Relaxed structures: MgO

Biaxial strain was applied to MgO in the (111) plane. Positive strain is tensile. The atoms and the rest of the lattice relaxed, so that the only stress is the imposed one.

MgO (Fm-3m), -1.5% biaxial strain in the (111) plane, relaxed in PBEsol (VASP):
{"group": "R-3m", "cell": {"a": 2.932, "c": 7.331}, "sites": [["Mg", "3a", 0, 0, 0], ["O", "3b", 0, 0, 0.5]]}

MgO (Fm-3m), -1.5% biaxial strain in the (111) plane, relaxed in LDA (Quantum ESPRESSO):
{"group": "R-3m", "cell": {"a": 2.9, "c": 7.252}, "sites": [["Mg", "3a", 0, 0, 0], ["O", "3b", 0, 0, 0.5]]}

MgO (Fm-3m), -1.5% biaxial strain in the (111) plane, relaxed in r2SCAN (our DFT code):
{"group": "R-3m", "cell": {"a": 2.928, "c": 7.318}, "sites": [["Mg", "3a", 0, 0, 0], ["O", "3b", 0, 0, 0.5]]}

MgO (Fm-3m), -1.5% biaxial strain in the (111) plane, relaxed in PBE (CP2K):
{"group": "R-3m", "cell": {"a": 2.984, "c": 7.454}, "sites": [["Mg", "3a", 0, 0, 0], ["O", "3b", 0, 0, 0.5]]}

MgO (Fm-3m), +1.5% biaxial strain in the (111) plane, relaxed in PBEsol (VASP):
{"group": "R-3m", "cell": {"a": 3.021, "c": 7.252}, "sites": [["Mg", "3a", 0, 0, 0], ["O", "3b", 0, 0, 0.5]]}

MgO (Fm-3m), +1.5% biaxial strain in the (111) plane, relaxed in LDA (Quantum ESPRESSO):
{"group": "R-3m", "cell": {"a": 2.988, "c": 7.171}, "sites": [["Mg", "3a", 0, 0, 0], ["O", "3b", 0, 0, 0.5]]}

MgO (Fm-3m), +1.5% biaxial strain in the (111) plane, relaxed in r2SCAN (our DFT code):
{"group": "R-3m", "cell": {"a": 3.017, "c": 7.246}, "sites": [["Mg", "3a", 0, 0, 0], ["O", "3b", 0, 0, 0.5]]}

MgO (Fm-3m), +1.5% biaxial strain in the (111) plane, relaxed in PBE (CP2K):
{"group": "R-3m", "cell": {"a": 3.075, "c": 7.387}, "sites": [["Mg", "3a", 0, 0, 0], ["O", "3b", 0, 0, 0.5]]}

MgO (Fm-3m), +3% biaxial strain in the (111) plane, relaxed in PBEsol (VASP):
{"group": "R-3m", "cell": {"a": 3.066, "c": 7.212}, "sites": [["Mg", "3a", 0, 0, 0], ["O", "3b", 0, 0, 0.5]]}

MgO (Fm-3m), +3% biaxial strain in the (111) plane, relaxed in LDA (Quantum ESPRESSO):
{"group": "R-3m", "cell": {"a": 3.032, "c": 7.129}, "sites": [["Mg", "3a", 0, 0, 0], ["O", "3b", 0, 0, 0.5]]}

MgO (Fm-3m), +3% biaxial strain in the (111) plane, relaxed in r2SCAN (our DFT code):
{"group": "R-3m", "cell": {"a": 3.062, "c": 7.209}, "sites": [["Mg", "3a", 0, 0, 0], ["O", "3b", 0, 0, 0.5]]}

MgO (Fm-3m), +3% biaxial strain in the (111) plane, relaxed in PBE (CP2K):
{"group": "R-3m", "cell": {"a": 3.12, "c": 7.353}, "sites": [["Mg", "3a", 0, 0, 0], ["O", "3b", 0, 0, 0.5]]}

MgO (Fm-3m), +3% biaxial strain in the (111) plane, other dimensions held, relaxed in PBEsol (VASP):
{"group": "R-3m", "cell": {"a": 3.066, "c": 7.292}, "sites": [["Mg", "3a", 0, 0, 0], ["O", "3b", 0, 0, 0.5]]}

MgO (Fm-3m), +3% biaxial strain in the (111) plane, other dimensions held, relaxed in LDA (Quantum ESPRESSO):
{"group": "R-3m", "cell": {"a": 3.032, "c": 7.212}, "sites": [["Mg", "3a", 0, 0, 0], ["O", "3b", 0, 0, 0.5]]}

MgO (Fm-3m), +3% biaxial strain in the (111) plane, other dimensions held, relaxed in r2SCAN (our DFT code):
{"group": "R-3m", "cell": {"a": 3.062, "c": 7.282}, "sites": [["Mg", "3a", 0, 0, 0], ["O", "3b", 0, 0, 0.5]]}

MgO (Fm-3m), +3% biaxial strain in the (111) plane, other dimensions held, relaxed in PBE (CP2K):
{"group": "R-3m", "cell": {"a": 3.12, "c": 7.421}, "sites": [["Mg", "3a", 0, 0, 0], ["O", "3b", 0, 0, 0.5]]}
